Relaxed structures: Fe6GeSi

Biaxial strain was applied to Fe6GeSi in the (001) plane. Positive strain is tensile. The atoms and the rest of the lattice relaxed, so that the only stress is the imposed one.

Fe6GeSi (P4/mmm), spin-polarized, relaxed in PBE (GPAW):
{"group": "P4/mmm", "cell": {"a": 3.617, "c": 7.22}, "sites": [["Fe", "1c", 0.5, 0.5, 0], ["Fe", "1d", 0.5, 0.5, 0.5], ["Fe", "4i", 0, 0.5, 0.2549], ["Ge", "1a", 0, 0, 0], ["Si", "1b", 0, 0, 0.5]]}

Fe6GeSi (P4/mmm), -2% biaxial strain in the (001) plane, spin-polarized, relaxed in PBE (GPAW):
{"group": "P4/mmm", "cell": {"a": 3.545, "c": 7.413}, "sites": [["Fe", "1c", 0.5, 0.5, 0], ["Fe", "1d", 0.5, 0.5, 0.5], ["Fe", "4i", 0, 0.5, 0.2546], ["Ge", "1a", 0, 0, 0], ["Si", "1b", 0, 0, 0.5]]}

Fe6GeSi (P4/mmm), -1% biaxial strain in the (001) plane, spin-polarized, relaxed in PBE (GPAW):
{"group": "P4/mmm", "cell": {"a": 3.581, "c": 7.321}, "sites": [["Fe", "1c", 0.5, 0.5, 0], ["Fe", "1d", 0.5, 0.5, 0.5], ["Fe", "4i", 0, 0.5, 0.2547], ["Ge", "1a", 0, 0, 0], ["Si", "1b", 0, 0, 0.5]]}

Fe6GeSi (P4/mmm), +1% biaxial strain in the (001) plane, spin-polarized, relaxed in PBE (GPAW):
{"group": "P4/mmm", "cell": {"a": 3.654, "c": 7.108}, "sites": [["Fe", "1c", 0.5, 0.5, 0], ["Fe", "1d", 0.5, 0.5, 0.5], ["Fe", "4i", 0, 0.5, 0.2553], ["Ge", "1a", 0, 0, 0], ["Si", "1b", 0, 0, 0.5]]}

Fe6GeSi (P4/mmm), +2% biaxial strain in the (001) plane, spin-polarized, relaxed in PBE (GPAW):
{"group": "P4/mmm", "cell": {"a": 3.69, "c": 6.986}, "sites": [["Fe", "1c", 0.5, 0.5, 0], ["Fe", "1d", 0.5, 0.5, 0.5], ["Fe", "4i", 0, 0.5, 0.2557], ["Ge", "1a", 0, 0, 0], ["Si", "1b", 0, 0, 0.5]]}

Fe6GeSi (P4/mmm), +2% biaxial strain in the (001) plane, other dimensions held, spin-polarized, relaxed in PBE (GPAW):
{"group": "P4/mmm", "cell": {"a": 3.69, "c": 7.22}, "sites": [["Fe", "1c", 0.5, 0.5, 0], ["Fe", "1d", 0.5, 0.5, 0.5], ["Fe", "4i", 0, 0.5, 0.2554], ["Ge", "1a", 0, 0, 0], ["Si", "1b", 0, 0, 0.5]]}
